Crystal record: TaGeNi12Ga2 (I4/mmm)

TaGeNi12Ga2 was built from WNi6Ga (P4/mmm) by replacing 50% of the W by Ta in an ordered pattern, then replacing W by Ge.

r2SCAN: meta-GGA DFT (VASP), gave the structure
PBEsol: plane-wave DFT (VASP), relaxed for itself
MACE-MPA-0: machine-learned potential, relaxed for itself
SG4: plane-wave DFT (VASP), at the r2SCAN geometry

Computing times, on virtual CPUs of a shared AMD EPYC server
Method | k-points | One run
r2SCAN (VASP) | 6×6×6 | not given
r2SCAN (GPAW) | 6×6×6 | 35 min on 8 CPUs
PBEsol (VASP) | 6×6×6 | not given
SG4 (VASP) | 6×6×6 | not given
MACE-MPA-0 | n/a | under 1 s on 1 CPU
One run is the wall time to compute the 16-atom cell from scratch, at fixed geometry with those k-points, plus any analysis of its bands, orbitals and charges, which differs between methods.

The properties listed below are for a state with no moment on Ni. SG4 is a GGA for solids, built on the semiclassical atom's expansion to fourth order. The density of states is a broadened average over interpolated bands, and can be 20% or more from the value at the Fermi level itself.

{"space_group": "I4/mmm (No. 139)", "abc_angstrom": [5.067, 5.067, 14.079], "angles": [90, 90, 90], "sites": [["Ni", "4c", 0, 0.5, 0], ["Ni", "4d", 0, 0.5, 0.25], ["Ni", "16m", 0.2538, 0.2538, 0.1256], ["Ga", "4e", 0, 0, 0.2443], ["Ta", "2a", 0, 0, 0], ["Ge", "2b", 0, 0, 0.5]]}

Formation energy (eV/atom): r2SCAN gives −0.292, PBEsol gives −0.354, MACE-MPA-0 gives −0.315
Volume per atom (Å³): r2SCAN gives 11.30, PBEsol gives 11.21, MACE-MPA-0 gives 11.69
Bulk modulus (GPa): MACE-MPA-0 gives 188
Density of states within 0.4 eV of E_F (states/eV per atom): r2SCAN gives 0.73, PBEsol gives 0.77, SG4 gives 0.79

It has no band gap in r2SCAN, and the states at the Fermi level are mainly Ni d.

At 0 K, MACE-MPA-0 finds no imaginary vibration in a supercell of 64 atoms.